Crystal record: Cd2HgS2Te (I-4m2)

The starting structure is that of CdS (F-43m), with 1/3 of the Cd replaced by Hg and 1/3 of the S replaced by Te in one ordered arrangement.

How was it computed?
Our DFT code relaxed the cell in HSE06, with our DFT code's soft PAW datasets, plane waves to 420 eV, Gaussian smearing of 0.02 eV. A copy was also relaxed with r2SCAN (our DFT code) and the machine-learned potential SevenNet-l3i5.

Computing times, on virtual CPUs of a shared AMD EPYC server
Method | k-points | One run
HSE06 (our DFT code) | 6×6×6 | 75 s on 4 CPUs
HSE06 (VASP) | 4×4×4 | not given
r2SCAN (our DFT code) | 6×6×6 | 48 s on 1 CPU
r2SCAN+D4 (our DFT code) | 6×6×6 | 31 s on 1 CPU
sX-LDA (VASP) | 3×3×3 | not given
SevenNet-l3i5 | n/a | under 1 s on 1 CPU
One run is the wall time to compute the 6-atom cell from scratch, at fixed geometry with those k-points, plus any analysis of its bands, orbitals and charges, which differs between methods. Semilocal runs correct the energies, forces and stresses of HSE06 (VASP) for a coarse k-mesh, and a single run's time leaves them out.

Spin-orbit coupling is left out of the properties listed below, though the crystal holds Hg and Te. The formation energy's elemental references include the S8 molecule.

What does the calculation predict?
Property | Method and value
Band gap (eV) | HSE06 gives 0.97, r2SCAN gives 0.53
Formation energy (eV/atom) | HSE06 gives −0.513, r2SCAN gives −0.510, SevenNet-l3i5 gives −0.392
Volume per atom (Å³) | HSE06 gives 28.67, r2SCAN gives 28.64, SevenNet-l3i5 gives 29.60
Bulk modulus (GPa) | SevenNet-l3i5 gives 44

In HSE06 the gap is direct; the valence edge is mainly Te p and S p; the conduction edge is mainly Cd s, S s and Hg s. Local-orbital LDA in the program GPAW disagrees on the band gap, giving 0.00 eV. vdW-DF3-opt1 typically makes a semiconductor's gap 1.2 eV too narrow. VdW-DF3-opt1 in the program Quantum ESPRESSO disagrees on the band gap, giving 0.00 eV.

What is known of its stability?
At 0 K, PBEsol in our DFT code finds no imaginary vibration at the zone centre.

Where are the atoms?
Tetragonal, I-4m2 (No. 119), with a = 4.348 Å, c = 18.203 Å
S 4f (0, 1/2, 0.0770)
Cd 4e (0, 0, 0.3467)
Te 2d (1/2, 0, 1/4)
Hg 2a (0, 0, 0)